Relaxed structures: V2W5

In V2W5, every V atom was replaced by Cr or Mn. Each began in the structure of V2W5, and the atoms and the lattice relaxed within its symmetry.

V2W5 (C2/m), relaxed in PBEsol (GPAW):
{"group": "C2/m", "cell": {"a": 9.801, "b": 3.101, "c": 6.93, "beta": 98.07}, "sites": [["V", "4i", 0.0707, 0.5, 0.7136], ["W", "2a", 0, 0, 0], ["W", "4i", 0.141, 0, 0.4308], ["W", "4i", 0.215, 0.5, 0.1444]]}

Cr2W5 (C2/m), relaxed in PBEsol (GPAW):
{"group": "C2/m", "cell": {"a": 9.699, "b": 3.075, "c": 6.879, "beta": 98.32}, "sites": [["Cr", "4i", 0.0708, 0.5, 0.7124], ["W", "2a", 0, 0, 0], ["W", "4i", 0.1384, 0, 0.432], ["W", "4i", 0.2164, 0.5, 0.1456]]}

Mn2W5 (C2/m), spin-polarized, relaxed in PBEsol (GPAW):
{"group": "C2/m", "cell": {"a": 9.602, "b": 3.108, "c": 6.843, "beta": 98.85}, "sites": [["Mn", "4i", 0.0704, 0.5, 0.707], ["W", "2a", 0, 0, 0], ["W", "4i", 0.1389, 0, 0.4315], ["W", "4i", 0.2147, 0.5, 0.1436]]}

Mn2W5 (C2/m), held on the lattice of V2W5, spin-polarized, relaxed in r2SCAN (VASP):
{"group": "C2/m", "cell": {"a": 9.858, "b": 3.118, "c": 6.968, "beta": 98.08}, "sites": [["Mn", "4i", 0.0713, 0.5, 0.7117], ["W", "2a", 0, 0, 0], ["W", "4i", 0.1423, 0, 0.4311], ["W", "4i", 0.2116, 0.5, 0.1418]]}

Mn2W5 (C2/m), held on the lattice of V2W5, spin-polarized, relaxed in PBEsol (GPAW):
{"group": "C2/m", "cell": {"a": 9.801, "b": 3.101, "c": 6.93, "beta": 98.07}, "sites": [["Mn", "4i", 0.0714, 0.5, 0.7093], ["W", "2a", 0, 0, 0], ["W", "4i", 0.1392, 0, 0.4322], ["W", "4i", 0.2136, 0.5, 0.1434]]}
